Computed properties of CoNiCu (P3m1)

The starting structure is that of Cu (Fm-3m), with 1/3 of the Cu replaced by Ni and 1/3 of the Cu replaced by Co in one ordered arrangement.

We optimised the atoms and lattice with plane-wave PBEsol in Quantum ESPRESSO, keeping the symmetry. For comparison we relaxed it with the machine-learned potential PET-OMat-S.

Computing times, on virtual CPUs of a shared server
Method | k-points | One run
PBEsol (Quantum ESPRESSO) | 16×16×6 | 63 s on 8 CPUs
PET-OMat-S | n/a | under 1 s on 1 CPU
One run is the wall time to compute the 3-atom cell from scratch, at fixed geometry with those k-points, plus any analysis of its bands, orbitals and charges, which differs between methods.

The density of states is a broadened average over interpolated bands, and can be 20% or more from the value at the Fermi level itself. The Fermi velocity is from interpolated bands, which at times puts it 10 to 20% too low. Bulk CoNiCu was computed with parallel spins. At its relaxed geometry under PBEsol, the lower of two antiparallel starts ends within 15 meV per magnetic atom, so the true order is left open.

The crystal is trigonal (P3m1). Its primitive cell in POSCAR format:
CoNiCu
1.0
2.4631 0 0
-1.2315 2.1331 0
0 0 6.0961
Co Ni Cu
1 1 1
Direct
0.3333 0.6667 0.3398
0.6667 0.3333 0.6608
0 0 0.9994

At 0 K, PET-OMat-S finds no imaginary vibration in a supercell of 48 atoms. In PBEsol it is unstable against its elements.

Formation energy (eV/atom): PBEsol gives 0.059, PET-OMat-S gives 0.054
Spin moment per atom (μB): PBEsol gives 0.74
Volume per atom (Å³): PBEsol gives 10.68, PET-OMat-S gives 11.13
Bulk modulus (GPa): PET-OMat-S gives 177
Density of states at E_F (states/eV per atom): PBEsol gives 1.04
Mean Fermi velocity (10⁵ m/s): PBEsol gives 3.1

It has no band gap in PBEsol, and the states at the Fermi level are mainly Co d and Ni d.